Relaxed structures: Na2NiO2

In Na2NiO2, one Ni atom in 6 was replaced by Cr, Co or Ga. All runs used one cell of 30 atoms, in which the atoms and the lattice relaxed.

Na2NiO2 (Cmc21), relaxed in r2SCAN:
{"group": "Cmc2_1", "cell": {"a": 2.806, "b": 10.022, "c": 8.271}, "sites": [["Na", "4a", 0, 0.1042, 0.0004], ["Na", "4a", 0, 0.3502, 0.1779], ["Ni", "4a", 0, 0.3786, 0.8458], ["O", "4a", 0, 0.0205, 0.2584], ["O", "4a", 0, 0.2204, 0.4398]]}

Cr substituting for Ni in Na2NiO2 (Cmc21), 1 in 6, spin-polarized, relaxed in r2SCAN:
30
Lattice="4.245 5.0647 -0.0223 -4.245 5.0647 -0.0223 0 -0.0358 8.2715" pbc="T T T"
Na -0.012 1.089 0.019
Na 1.415 6.125 -0.014
Na -1.403 6.153 -0.004
Na 0.005 3.558 1.444
Na 2.825 3.558 1.444
Na -2.83 3.521 1.53
O 0 0.193 2.145
O -1.415 5.258 2.123
O 1.415 5.263 2.131
Ni -2.83 6.28 2.825
Ni -0.001 6.282 2.831
Ni 2.831 6.282 2.831
O 0.003 2.222 3.599
O -1.418 7.287 3.577
O 1.415 7.287 3.604
Na -1.387 3.989 4.105
Na 1.415 3.974 4.12
Na -0.028 9.054 4.083
Na -0.008 6.517 5.554
Na 2.838 6.517 5.554
Na -2.83 6.557 5.579
O -1.35 4.865 6.234
O -0.065 9.93 6.211
O 1.415 4.819 6.257
Cr -2.83 3.791 6.953
Ni 0.017 3.806 6.982
Ni 2.813 3.806 6.982
O 1.415 2.802 7.747
O -1.356 2.781 7.804
O -0.059 7.846 7.782

Cr substituting for Ni in Na2NiO2 (Cmc21), 1 in 6, spin-polarized, relaxed in PBEsol:
30
Lattice="4.2435 5.0612 -0.0214 -4.2435 5.0612 -0.0214 0 -0.0343 8.3214" pbc="T T T"
Na -0.014 1.086 0.022
Na -1.4 6.147 0.001
Na 1.415 6.115 -0.012
Na -2.829 3.524 1.537
Na 0.003 3.56 1.455
Na 2.826 3.56 1.455
O -1.414 5.272 2.14
O 1.415 5.275 2.149
O 0 0.211 2.162
Ni -2.829 6.281 2.842
Ni -0.001 6.283 2.847
Ni 2.83 6.283 2.847
O 0.002 2.212 3.616
O -1.417 7.273 3.595
O 1.415 7.272 3.621
Na -1.389 3.992 4.134
Na 1.415 3.976 4.145
Na -0.025 9.053 4.112
Na -0.01 6.505 5.589
Na 2.839 6.505 5.589
Na -2.829 6.552 5.618
O -1.352 4.847 6.28
O 1.415 4.796 6.297
O -0.063 9.909 6.258
Cr -2.829 3.785 6.986
Ni 0.014 3.799 7.023
Ni 2.815 3.799 7.023
O -1.361 2.793 7.847
O 1.415 2.809 7.789
O -0.054 7.854 7.826

Co substituting for Ni in Na2NiO2 (Cmc21), 1 in 6, spin-polarized, relaxed in r2SCAN:
30
Lattice="4.2428 5.0435 -0.0182 -4.2428 5.0435 -0.0182 0 -0.0305 8.2607" pbc="T T T"
Na -0.004 1.066 0.013
Na -1.41 6.11 -0.005
Na 1.414 6.105 -0.013
Na -2.829 3.516 1.491
Na 0.004 3.537 1.45
Na 2.824 3.537 1.45
O 0 0.195 2.14
O -1.414 5.238 2.122
O 1.414 5.244 2.126
Ni -2.829 6.256 2.83
Ni -0.001 6.258 2.833
Ni 2.829 6.258 2.833
O 0.002 2.214 3.606
O -1.416 7.258 3.588
O 1.414 7.257 3.607
Na -1.397 3.977 4.107
Na 1.414 3.968 4.121
Na -0.017 9.02 4.089
Na -2.829 6.527 5.577
Na 0 6.514 5.565
Na 2.829 6.514 5.565
O -1.352 4.835 6.235
O -0.062 9.878 6.217
O 1.414 4.807 6.256
Co -2.829 3.793 6.955
Ni 0.02 3.79 6.975
Ni 2.809 3.79 6.975
O 1.414 2.788 7.742
O -1.361 2.779 7.781
O -0.053 7.823 7.763

Co substituting for Ni in Na2NiO2 (Cmc21), 1 in 6, spin-polarized, relaxed in PBEsol (doubtful):
30
Lattice="4.2154 5.0034 0.0059 -4.2154 5.0034 0.0059 0 0.0094 8.3437" pbc="T T T"
Na 0.002 1.038 0.015
Na -1.407 6.041 0.021
Na 1.405 6.048 0.008
Na -2.81 3.515 1.507
Na 0 3.512 1.495
Na 2.81 3.512 1.495
O 0 0.224 2.166
O -1.405 5.228 2.171
O 1.405 5.232 2.159
Ni -2.81 6.225 2.894
Ni 0 6.227 2.888
Ni 2.81 6.227 2.888
O 0 2.198 3.668
O -1.405 7.201 3.674
O 1.405 7.204 3.661
Na -1.405 3.968 4.181
Na 1.405 3.97 4.176
Na 0 8.971 4.187
Na -2.81 6.499 5.666
Na 0.003 6.501 5.654
Na 2.808 6.501 5.654
O -1.397 4.786 6.337
O 1.405 4.784 6.335
O -0.008 9.789 6.343
Co -2.81 3.791 7.055
Ni 0 3.792 7.062
Ni 2.81 3.792 7.062
O -1.398 2.821 7.839
O 1.405 2.819 7.841
O -0.007 7.825 7.845

Ga substituting for Ni in Na2NiO2 (Cmc21), 1 in 6, spin-polarized, relaxed in r2SCAN:
30
Lattice="4.2754 5.0645 -0.0403 -4.2754 5.0645 -0.0403 0 -0.0652 8.2617" pbc="T T T"
Na -0.04 1.141 0.019
Na 1.425 6.041 -0.042
Na -1.385 6.206 -0.022
Na 0.02 3.567 1.413
Na 2.83 3.567 1.413
Na -2.85 3.485 1.551
O -0.004 0.185 2.13
O -1.421 5.25 2.089
O 1.425 5.258 2.131
Ni -2.85 6.268 2.791
Ni -0.001 6.274 2.811
Ni 2.852 6.274 2.811
O -1.429 7.274 3.536
O 0.004 2.21 3.576
O 1.425 7.28 3.603
Na -0.04 9.043 4.038
Na -1.386 3.978 4.079
Na 1.425 3.955 4.097
Na -0.036 6.44 5.527
Na 2.886 6.44 5.527
Na -2.85 6.621 5.562
O -1.475 4.827 6.219
O 1.425 4.825 6.191
O 0.05 9.891 6.179
Ga -2.85 3.771 6.947
Ni -0.001 3.78 6.95
Ni 2.851 3.78 6.95
O 0.051 7.822 7.722
O -1.476 2.757 7.762
O 1.425 2.758 7.787

Ga substituting for Ni in Na2NiO2 (Cmc21), 1 in 6, spin-polarized, relaxed in PBEsol (doubtful):
30
Lattice="4.2769 5.0745 -0.0274 -4.2769 5.0745 -0.0274 0 -0.044 8.2989" pbc="T T T"
Na -0.023 1.138 0.039
Na 1.426 6.07 -0.001
Na -1.403 6.212 0.012
Na 0.017 3.59 1.466
Na 2.835 3.59 1.466
Na -2.851 3.498 1.592
O 0.009 0.201 2.133
O -1.435 5.276 2.106
O 1.426 5.29 2.158
Ni -2.851 6.293 2.815
Ni -0.011 6.299 2.839
Ni 2.862 6.299 2.839
O 0.018 2.218 3.605
O -1.444 7.292 3.578
O 1.426 7.288 3.666
Na -1.389 3.996 4.098
Na 1.426 3.992 4.128
Na -0.037 9.07 4.071
Na -0.021 6.469 5.545
Na 2.873 6.469 5.545
Na -2.851 6.63 5.569
O -1.436 4.849 6.281
O 1.426 4.813 6.289
O 0.01 9.924 6.253
Ga -2.851 3.779 6.957
Ni -0.012 3.802 6.993
Ni 2.863 3.802 6.993
O 0.013 7.849 7.732
O -1.438 2.775 7.759
O 1.426 2.809 7.757
